Relaxed structures: Ti4O5

The amount of C in Ti4O5 was varied, by putting it in place of one O atom (5-fold site) in cells of 36 and 9 atoms. In each cell the atoms and the lattice relaxed.

C substituting for O (5-fold site) in Ti4O5 (I4/m), 5% C, relaxed in r2SCAN:
36
Lattice="6.6165 0.0122 4.1418 6.6165 0.0122 -4.1418 0.0122 6.6009 4.1418" pbc="T T T"
O 8.653 0.632 -2.061
O 6.007 2.053 -2.072
O 0.05 0.024 0
Ti 8.502 0.661 0
Ti 2.029 0.766 0
O 10.518 1.237 0
C 3.951 1.349 0
Ti 5.882 1.874 0
O 7.887 2.695 0
O 5.385 3.92 0
Ti 7.3 4.755 0
Ti 3.998 1.413 2.015
O 9.944 3.331 2.013
O 8.653 0.632 2.061
Ti 10.615 1.425 2.127
O 6.007 2.053 2.072
Ti 1.46 2.626 2.064
Ti 8.077 2.639 2.077
O 3.328 3.319 2.128
Ti 5.192 4.011 2.062
Ti 11.809 4.023 2.08
O 7.21 4.578 2.072
Ti 2.574 5.171 2.051
Ti 9.19 5.183 2.091
O 4.559 5.98 2.052
Ti 5.882 1.844 4.142
O 7.843 2.695 4.142
O 5.385 3.912 4.142
Ti 7.356 4.748 4.142
O 2.685 5.346 4.142
O 9.364 5.31 4.142
Ti 4.71 5.95 4.142
Ti 11.414 5.919 4.142
O 6.608 6.61 4.142
O 7.21 4.578 6.211
O 4.559 5.98 6.232

C substituting for O (5-fold site) in Ti4O5 (I4/m), 5% C, relaxed in PBEsol:
36
Lattice="6.5572 0.0109 4.1251 6.5572 0.0109 -4.1251 0.0109 6.5539 4.1251" pbc="T T T"
O 8.56 0.625 -2.056
O 5.954 2.024 -2.062
O 0.032 0.012 0
O 6.543 0.014 0
Ti 1.985 0.738 0
Ti 8.436 0.667 0
O 10.428 1.239 0
C 3.908 1.344 0
Ti 5.842 1.87 0
O 7.844 2.685 0
O 5.323 3.892 0
Ti 7.242 4.712 0
Ti 3.961 1.401 2.008
O 9.848 3.303 2.014
O 4.537 5.945 2.048
O 8.56 0.625 2.056
Ti 10.518 1.412 2.117
O 5.954 2.024 2.062
Ti 1.434 2.604 2.058
Ti 7.992 2.615 2.067
O 3.291 3.292 2.111
Ti 5.148 3.978 2.056
Ti 11.705 3.989 2.069
O 7.152 4.556 2.065
Ti 2.566 5.144 2.051
Ti 9.123 5.155 2.074
Ti 5.84 1.84 4.125
O 7.786 2.682 4.125
O 5.318 3.876 4.125
Ti 7.274 4.709 4.125
O 2.672 5.284 4.125
O 9.266 5.266 4.125
Ti 4.668 5.906 4.125
Ti 11.288 5.869 4.125
O 7.152 4.556 6.185
O 4.537 5.945 6.202

C substituting for O (5-fold site) in Ti4O5 (I4/m), 5% C, relaxed in HSE06:
36
Lattice="6.636 0.0096 4.1114 6.636 0.0096 -4.1114 0.0097 6.5562 4.1114" pbc="T T T"
O 6.011 2.054 -2.062
O 8.687 0.643 -2.046
Ti 8.5 0.623 0
Ti 2.073 0.777 0
O 10.49 1.234 0
C 3.97 1.341 0
Ti 5.886 1.836 0
O 7.892 2.65 0
O 5.458 3.905 0
Ti 7.402 4.665 0
O 8.687 0.643 2.046
Ti 3.998 1.395 2.012
Ti 1.487 2.67 2.045
O 10.024 3.315 2.004
Ti 2.52 5.109 2.033
O 4.527 5.947 2.034
Ti 10.634 1.404 2.1
O 6.011 2.054 2.062
Ti 8.123 2.679 2.066
O 3.388 3.305 2.107
Ti 5.22 4.025 2.056
Ti 11.856 4.035 2.056
O 7.174 4.575 2.058
Ti 9.156 5.118 2.078
Ti 5.873 1.741 4.111
O 7.842 2.64 4.111
O 5.423 3.846 4.111
Ti 7.399 4.688 4.111
O 2.723 5.315 4.111
O 9.406 5.267 4.111
Ti 4.727 5.887 4.111
Ti 11.462 5.916 4.111
O 0.109 6.531 4.111
O 6.606 6.545 4.111
O 7.174 4.575 6.165
O 4.527 5.947 6.189

C substituting for O (5-fold site) in Ti4O5 (I4/m), 20% C, relaxed in r2SCAN:
9
Lattice="0 0 -4.1233 3.3043 -3.3064 -2.0617 -3.391 -3.393 -2.0617" pbc="T T T"
O -0.733 -4.65 -6.185
Ti 1.384 -3.987 -6.185
O -0.084 -6.667 -4.123
Ti -0.844 -4.889 -4.123
O 1.17 -4.038 -4.123
O -1.286 -2.743 -4.123
Ti 0.601 -1.881 -4.123
Ti -1.262 -2.634 -2.062
C 0.622 -2.007 -2.062

C substituting for O (5-fold site) in Ti4O5 (I4/m), 20% C, relaxed in PBEsol:
9
Lattice="0 0 -4.112 3.2718 -3.2815 -2.056 -3.3433 -3.3532 -2.056" pbc="T T T"
O -0.694 -4.625 -6.168
Ti 1.364 -3.955 -6.168
O -0.078 -6.608 -4.112
Ti -0.809 -4.811 -4.112
O 1.189 -3.973 -4.112
O -1.283 -2.715 -4.112
Ti 0.619 -1.885 -4.112
Ti -1.278 -2.62 -2.056
C 0.613 -1.983 -2.056

C substituting for O (5-fold site) in Ti4O5 (I4/m), 20% C, relaxed in HSE06:
9
Lattice="0 0 -4.0948 3.2969 -3.2954 -2.0474 -3.4114 -3.4097 -2.0474" pbc="T T T"
O -0.781 -4.651 -6.142
Ti 1.371 -3.964 -6.142
O -0.097 -6.676 -4.095
Ti -0.88 -4.94 -4.095
O 1.141 -4.073 -4.095
O -1.284 -2.748 -4.095
Ti 0.564 -1.855 -4.095
Ti -1.219 -2.641 -2.047
C 0.614 -1.978 -2.047
